Tetragonal Y5Mn2Fe8 from first principles

The starting structure is that of YFe2 (I-4), with the Fe on one of its sites replaced by Mn.

VASP relaxed the atoms and the lattice in PBE, with PBE PAW potentials (Mn_pv, Fe_pv, Y_sv), a 520 eV cutoff, Gaussian smearing of 0.1 eV and 4×4×4 k-points along the computed cell's own vectors. The spins are collinear and spin–orbit coupling is left out, so no moment has an orbital part. An atom's moment is the part within a sphere round it, so the atoms' moments needn't add up to the cell's. In a test, such moments on V to Ni lay typically 0.2 to 0.4 μB from measured ordered moments.

Computing times, on virtual CPUs of a shared server
Method | k-points | Work | Runs | Total CPU time
PBE (VASP) | 4×4×4 | 1 cell of 30 atoms, relaxed | 3 | 10 h
A total includes any relaxation, mostly from another method's geometry, and further runs for band edges, spin states, other properties or references, whose cells and meshes can differ.

The PBE formation energy is against the pure elements, each relaxed by the same method, and has no fitted corrections. In a test on known compounds, such values lay typically 0.05 eV per atom from measured enthalpies, and over 0.18 in one case of ten. It doesn't show whether the crystal is stable against other compounds.

The crystal is tetragonal (I41/a). Its 30-atom cell in fractional coordinates:
a, b, c = 8.885, 8.885, 8.885 Å; α, β, γ = 99.59°, 99.59°, 131.83°
Mn 0.875 0.125 0.25
Mn 0.875 0.625 0.75
Mn 0.875 0.125 0.75
Mn 0.375 0.125 0.25
Fe 0.2746 0.4245 0.9504
Fe 0.4741 0.3242 0.0496
Fe 0.5755 0.5259 0.8501
Fe 0.6758 0.7254 0.1499
Fe 0.2759 0.9258 0.4504
Fe 0.4754 0.8255 0.5496
Fe 0.0742 0.5246 0.3501
Fe 0.1745 0.7241 0.6499
Fe 0.0747 0.5257 0.8493
Fe 0.6763 0.2253 0.1507
Fe 0.4743 0.3237 0.549
Fe 0.7747 0.9253 0.451
Fe 0.0737 0.0247 0.3493
Fe 0.6753 0.7243 0.6507
Fe 0.9753 0.3247 0.049
Fe 0.2757 0.9263 0.951
Y 0 0 0
Y 0.75 0.25 0.5
Y 0.9485 0.6482 0.1001
Y 0.5481 0.8484 0.8999
Y 0.3518 0.4519 0.3003
Y 0.1516 0.0515 0.6997
Y 0.8015 0.6018 0.3999
Y 0.2019 0.4016 0.6001
Y 0.3982 0.7981 0.1997
Y 0.5984 0.1985 0.8003

Spin moments in μB, in the same order of atoms:
PBE: 1.88 1.88 1.88 1.88 1.79 1.79 1.79 1.79 1.79 1.79 1.79 1.79 1.69 1.69 1.69 1.69 1.69 1.69 1.69 1.69 −0.47 −0.47 −0.46 −0.46 −0.46 −0.46 −0.46 −0.46 −0.46 −0.46

Property | Method and value
Net spin moment of the 30-atom cell | PBE gives 29.09 μB
Formation energy | PBE gives −0.022 eV/atom
Volume | PBE gives 15.91 Å³ per atom

In PBE the state given has antiparallel spins that don't cancel, and no gap or one of under 0.1 eV. Its spins started with sizes of 4 μB on Mn and 3 μB on Fe. The crystal was relaxed from a start with parallel spins. No other order was tried, so the true one is left open. The relaxation kept the symmetry of the atoms and their starting spins. Any distortions of under 0.02 Å were then averaged out. The crystal started in the space group I-4 and ended in I41/a.